Relaxed structures: Sn4Hg2S3Te3

Hydrostatic pressure was applied to Sn4Hg2S3Te3. The atoms and the lattice relaxed at each pressure.

Sn4Hg2S3Te3 (Pm), relaxed in HSE06 (VASP):
{"group": "Pm", "cell": {"a": 7.57, "b": 4.373, "c": 11.075, "beta": 102.83}, "sites": [["Hg", "1a", 0.1222, 0, 0.4756], ["Hg", "1b", 0.6354, 0.5, 0.4641], ["S", "1a", 0.2053, 0, 0.7102], ["S", "1a", 0.9894, 0, 0.0212], ["S", "1b", 0.7037, 0.5, 0.6976], ["Sn", "1a", 0.3331, 0, 0.1517], ["Sn", "1a", 0.5709, 0, 0.8081], ["Sn", "1b", 0.0712, 0.5, 0.82], ["Sn", "1b", 0.8781, 0.5, 0.1442], ["Te", "1a", 0.7586, 0, 0.3418], ["Te", "1b", 0.2569, 0.5, 0.3581], ["Te", "1b", 0.4753, 0.5, 0.0073]]}

Sn4Hg2S3Te3 (Pm), relaxed in r2SCAN (VASP):
{"group": "Pm", "cell": {"a": 7.57, "b": 4.378, "c": 11.078, "beta": 102.69}, "sites": [["Hg", "1a", 0.1202, 0, 0.4761], ["Hg", "1b", 0.6354, 0.5, 0.4644], ["S", "1a", 0.2056, 0, 0.7109], ["S", "1a", 0.9894, 0, 0.0205], ["S", "1b", 0.7061, 0.5, 0.6981], ["Sn", "1a", 0.3329, 0, 0.152], ["Sn", "1a", 0.571, 0, 0.8089], ["Sn", "1b", 0.0708, 0.5, 0.821], ["Sn", "1b", 0.8777, 0.5, 0.1444], ["Te", "1a", 0.7576, 0, 0.3397], ["Te", "1b", 0.2567, 0.5, 0.3573], ["Te", "1b", 0.4766, 0.5, 0.0066]]}

Sn4Hg2S3Te3 (Pm), at 1 GPa, relaxed in HSE06 (VASP):
{"group": "Pm", "cell": {"a": 7.512, "b": 4.344, "c": 10.966, "beta": 102.89}, "sites": [["Hg", "1a", 0.1214, 0, 0.4775], ["Hg", "1b", 0.635, 0.5, 0.463], ["S", "1a", 0.207, 0, 0.712], ["S", "1a", 0.987, 0, 0.0182], ["S", "1b", 0.7042, 0.5, 0.6974], ["Sn", "1a", 0.3331, 0, 0.1527], ["Sn", "1a", 0.5753, 0, 0.8099], ["Sn", "1b", 0.0719, 0.5, 0.8227], ["Sn", "1b", 0.8774, 0.5, 0.1436], ["Te", "1a", 0.7574, 0, 0.3384], ["Te", "1b", 0.2553, 0.5, 0.3573], ["Te", "1b", 0.4749, 0.5, 0.0073]]}

Sn4Hg2S3Te3 (Pm), at 1 GPa, relaxed in PBEsol (VASP):
{"group": "Pm", "cell": {"a": 7.433, "b": 4.304, "c": 10.785, "beta": 103.05}, "sites": [["Hg", "1a", 0.1192, 0, 0.4807], ["Hg", "1b", 0.6368, 0.5, 0.462], ["S", "1a", 0.2086, 0, 0.716], ["S", "1a", 0.982, 0, 0.0114], ["S", "1b", 0.7063, 0.5, 0.6982], ["Sn", "1a", 0.3336, 0, 0.1549], ["Sn", "1a", 0.5815, 0, 0.8152], ["Sn", "1b", 0.0703, 0.5, 0.8277], ["Sn", "1b", 0.8779, 0.5, 0.1423], ["Te", "1a", 0.755, 0, 0.3303], ["Te", "1b", 0.2533, 0.5, 0.3549], ["Te", "1b", 0.4755, 0.5, 0.0063]]}

Sn4Hg2S3Te3 (Pm), at 1 GPa, relaxed in r2SCAN (VASP):
{"group": "Pm", "cell": {"a": 7.512, "b": 4.347, "c": 10.971, "beta": 102.77}, "sites": [["Hg", "1a", 0.1195, 0, 0.4778], ["Hg", "1b", 0.6354, 0.5, 0.4635], ["S", "1a", 0.207, 0, 0.7126], ["S", "1a", 0.9874, 0, 0.0176], ["S", "1b", 0.7065, 0.5, 0.6979], ["Sn", "1a", 0.3334, 0, 0.1531], ["Sn", "1a", 0.5747, 0, 0.8108], ["Sn", "1b", 0.0709, 0.5, 0.8234], ["Sn", "1b", 0.8772, 0.5, 0.1439], ["Te", "1a", 0.7565, 0, 0.3364], ["Te", "1b", 0.2553, 0.5, 0.3565], ["Te", "1b", 0.4762, 0.5, 0.0063]]}

Sn4Hg2S3Te3 (Pm), at 2 GPa, relaxed in HSE06 (VASP):
{"group": "Pm", "cell": {"a": 7.458, "b": 4.317, "c": 10.879, "beta": 102.92}, "sites": [["Hg", "1a", 0.1207, 0, 0.4788], ["Hg", "1b", 0.6351, 0.5, 0.4624], ["S", "1a", 0.2081, 0, 0.7134], ["S", "1a", 0.985, 0, 0.016], ["S", "1b", 0.7049, 0.5, 0.6972], ["Sn", "1a", 0.3333, 0, 0.1536], ["Sn", "1a", 0.5784, 0, 0.8116], ["Sn", "1b", 0.0718, 0.5, 0.8243], ["Sn", "1b", 0.877, 0.5, 0.1432], ["Te", "1a", 0.7565, 0, 0.3357], ["Te", "1b", 0.2543, 0.5, 0.3567], ["Te", "1b", 0.4748, 0.5, 0.0071]]}

Sn4Hg2S3Te3 (Pm), at 2 GPa, relaxed in PBEsol (VASP):
{"group": "Pm", "cell": {"a": 7.382, "b": 4.279, "c": 10.716, "beta": 103.08}, "sites": [["Hg", "1a", 0.1186, 0, 0.4818], ["Hg", "1b", 0.6382, 0.5, 0.4615], ["S", "1a", 0.2089, 0, 0.7173], ["S", "1a", 0.9803, 0, 0.0096], ["S", "1b", 0.7062, 0.5, 0.698], ["Sn", "1a", 0.3337, 0, 0.1556], ["Sn", "1a", 0.5835, 0, 0.8164], ["Sn", "1b", 0.0698, 0.5, 0.8289], ["Sn", "1b", 0.8782, 0.5, 0.1419], ["Te", "1a", 0.7544, 0, 0.3279], ["Te", "1b", 0.253, 0.5, 0.3549], ["Te", "1b", 0.4753, 0.5, 0.0062]]}

Sn4Hg2S3Te3 (Pm), at 2 GPa, relaxed in r2SCAN (VASP):
{"group": "Pm", "cell": {"a": 7.459, "b": 4.319, "c": 10.884, "beta": 102.72}, "sites": [["Hg", "1a", 0.1173, 0, 0.4793], ["Hg", "1b", 0.6346, 0.5, 0.4629], ["S", "1a", 0.2088, 0, 0.7139], ["S", "1a", 0.9855, 0, 0.0152], ["S", "1b", 0.7081, 0.5, 0.6978], ["Sn", "1a", 0.3334, 0, 0.1541], ["Sn", "1a", 0.5785, 0, 0.8122], ["Sn", "1b", 0.0719, 0.5, 0.8254], ["Sn", "1b", 0.8769, 0.5, 0.1435], ["Te", "1a", 0.7549, 0, 0.3336], ["Te", "1b", 0.2537, 0.5, 0.356], ["Te", "1b", 0.4763, 0.5, 0.0062]]}

Sn4Hg2S3Te3 (Pm), at 3 GPa, relaxed in HSE06 (VASP):
{"group": "Pm", "cell": {"a": 7.407, "b": 4.293, "c": 10.801, "beta": 102.9}, "sites": [["Hg", "1a", 0.1199, 0, 0.4799], ["Hg", "1b", 0.6355, 0.5, 0.4619], ["S", "1a", 0.2088, 0, 0.7146], ["S", "1a", 0.9833, 0, 0.0141], ["S", "1b", 0.7055, 0.5, 0.6971], ["Sn", "1a", 0.3335, 0, 0.1543], ["Sn", "1a", 0.5808, 0, 0.8129], ["Sn", "1b", 0.0716, 0.5, 0.8257], ["Sn", "1b", 0.8769, 0.5, 0.1428], ["Te", "1a", 0.7557, 0, 0.3333], ["Te", "1b", 0.2537, 0.5, 0.3563], ["Te", "1b", 0.4748, 0.5, 0.0069]]}

Sn4Hg2S3Te3 (Pm), at 3 GPa, relaxed in PBEsol (VASP):
{"group": "Pm", "cell": {"a": 7.331, "b": 4.254, "c": 10.659, "beta": 103.09}, "sites": [["Hg", "1a", 0.1181, 0, 0.4828], ["Hg", "1b", 0.6398, 0.5, 0.4613], ["S", "1a", 0.2089, 0, 0.7183], ["S", "1a", 0.9788, 0, 0.0081], ["S", "1b", 0.7059, 0.5, 0.6978], ["Sn", "1a", 0.3337, 0, 0.1563], ["Sn", "1a", 0.585, 0, 0.8174], ["Sn", "1b", 0.0693, 0.5, 0.8299], ["Sn", "1b", 0.8786, 0.5, 0.1416], ["Te", "1a", 0.7539, 0, 0.3257], ["Te", "1b", 0.2529, 0.5, 0.3551], ["Te", "1b", 0.475, 0.5, 0.006]]}

Sn4Hg2S3Te3 (Pm), at 3 GPa, relaxed in r2SCAN (VASP):
{"group": "Pm", "cell": {"a": 7.407, "b": 4.294, "c": 10.813, "beta": 102.73}, "sites": [["Hg", "1a", 0.1168, 0, 0.4804], ["Hg", "1b", 0.6355, 0.5, 0.4626], ["S", "1a", 0.2093, 0, 0.715], ["S", "1a", 0.9837, 0, 0.0132], ["S", "1b", 0.7084, 0.5, 0.6978], ["Sn", "1a", 0.3337, 0, 0.1548], ["Sn", "1a", 0.5808, 0, 0.8136], ["Sn", "1b", 0.0717, 0.5, 0.8268], ["Sn", "1b", 0.8769, 0.5, 0.1432], ["Te", "1a", 0.7541, 0, 0.3311], ["Te", "1b", 0.2532, 0.5, 0.3556], ["Te", "1b", 0.4761, 0.5, 0.006]]}

Sn4Hg2S3Te3 (Pm), at 4 GPa, relaxed in HSE06 (VASP):
{"group": "Pm", "cell": {"a": 7.363, "b": 4.27, "c": 10.733, "beta": 102.94}, "sites": [["Hg", "1a", 0.1196, 0, 0.4809], ["Hg", "1b", 0.6366, 0.5, 0.4614], ["S", "1a", 0.2089, 0, 0.7158], ["S", "1a", 0.9819, 0, 0.0125], ["S", "1b", 0.7055, 0.5, 0.6971], ["Sn", "1a", 0.3337, 0, 0.1549], ["Sn", "1a", 0.5824, 0, 0.8141], ["Sn", "1b", 0.071, 0.5, 0.8269], ["Sn", "1b", 0.877, 0.5, 0.1425], ["Te", "1a", 0.7553, 0, 0.331], ["Te", "1b", 0.2534, 0.5, 0.3561], ["Te", "1b", 0.4747, 0.5, 0.0067]]}

Sn4Hg2S3Te3 (Pm), at 4 GPa, relaxed in PBEsol (VASP):
{"group": "Pm", "cell": {"a": 7.283, "b": 4.232, "c": 10.607, "beta": 103.1}, "sites": [["Hg", "1a", 0.1177, 0, 0.4836], ["Hg", "1b", 0.6421, 0.5, 0.4611], ["S", "1a", 0.2085, 0, 0.7192], ["S", "1a", 0.9775, 0, 0.0067], ["S", "1b", 0.7052, 0.5, 0.6976], ["Sn", "1a", 0.3335, 0, 0.1568], ["Sn", "1a", 0.5858, 0, 0.8182], ["Sn", "1b", 0.0685, 0.5, 0.8307], ["Sn", "1b", 0.8794, 0.5, 0.1412], ["Te", "1a", 0.7536, 0, 0.3236], ["Te", "1b", 0.2534, 0.5, 0.3554], ["Te", "1b", 0.4748, 0.5, 0.0059]]}

Sn4Hg2S3Te3 (Pm), at 4 GPa, relaxed in r2SCAN (VASP):
{"group": "Pm", "cell": {"a": 7.358, "b": 4.27, "c": 10.758, "beta": 102.9}, "sites": [["Hg", "1a", 0.1187, 0, 0.4812], ["Hg", "1b", 0.6393, 0.5, 0.4625], ["S", "1a", 0.2075, 0, 0.7159], ["S", "1a", 0.9815, 0, 0.0115], ["S", "1b", 0.7063, 0.5, 0.6977], ["Sn", "1a", 0.3343, 0, 0.1554], ["Sn", "1a", 0.5808, 0, 0.8147], ["Sn", "1b", 0.0697, 0.5, 0.828], ["Sn", "1b", 0.8775, 0.5, 0.1429], ["Te", "1a", 0.7545, 0, 0.3289], ["Te", "1b", 0.2543, 0.5, 0.3554], ["Te", "1b", 0.4755, 0.5, 0.0058]]}
